Orthorhombic CoAl5 from first principles

This crystal was built from AgCu5 (Pmmm) by replacing Cu by Al, then replacing Ag by Co.

How was it computed?
Structure relaxed by r2SCAN in our DFT code. Relaxed separately: the hybrid HSE06 (our DFT code), PBEsol (our DFT code) and the machine-learned potential PET-OMat-S.

Computing times, on virtual CPUs of a shared Intel Xeon server
Method | k-points | One run
r2SCAN (our DFT code) | 13×9×4 | 2 min on 1 CPU
PBEsol (our DFT code) | 13×9×4 | 77 s on 1 CPU
r2SCAN (our DFT code, second run) | 13×9×4 | 63 s on 1 CPU
HSE06 (our DFT code) | 11×7×3 | 1.7 min on 2 CPUs
PET-OMat-S | n/a | under 1 s on 1 CPU
One run is the wall time to compute the 6-atom cell from scratch, at fixed geometry with those k-points, plus any analysis of its bands, orbitals and charges, which differs between methods.

The properties listed below are for a state with no moment on Co. HSE06 tends to make a metal's bands too wide and its moments too large, so a GGA is often nearer to measurement. The density of states is a broadened average over interpolated bands, and can be 20% or more from the value at the Fermi level itself.

Where are the atoms?
data_CoAl5
_symmetry_space_group_name_H-M 'Pmmm'
_symmetry_Int_Tables_number 47
_cell_length_a 2.775
_cell_length_b 3.712
_cell_length_c 8.305
_cell_angle_alpha 90
_cell_angle_beta 90
_cell_angle_gamma 90
loop_
_atom_site_label
_atom_site_fract_x
_atom_site_fract_y
_atom_site_fract_z
Al1 0 0 0
Al2 0 0 0.351
Al3 0.5 0.5 0.1812
Co1 0.5 0.5 0.5

What does the calculation predict?
Property | r2SCAN | HSE06 | PBEsol | PET-OMat-S
Formation energy (eV/atom) | −0.096 | −0.032 | −0.130 | −0.124
Volume per atom (Å³) | 14.26 | 14.38 | 14.34 | 14.65
Bulk modulus (GPa) | n/a | 113 | 111 | 102
Density of states at E_F (states/eV per atom) | 0.42 | 0.34 | 0.45 | n/a
Shear modulus (GPa) | n/a | 56 | 45 | 33
Debye temperature from elasticity (K) | n/a | 530 | 477 | 409
Highest phonon at Γ (cm⁻¹) | 431 | 438 | 421 | 406

It has no band gap in r2SCAN, and the states at the Fermi level are mainly Al p and Co d. It has none in HSE06 either. RPA@r2SCAN in the program VASP has no result, as it didn't converge within the allowed steps.

What is known of its stability?
At 0 K, r2SCAN finds no imaginary vibration at the zone centre.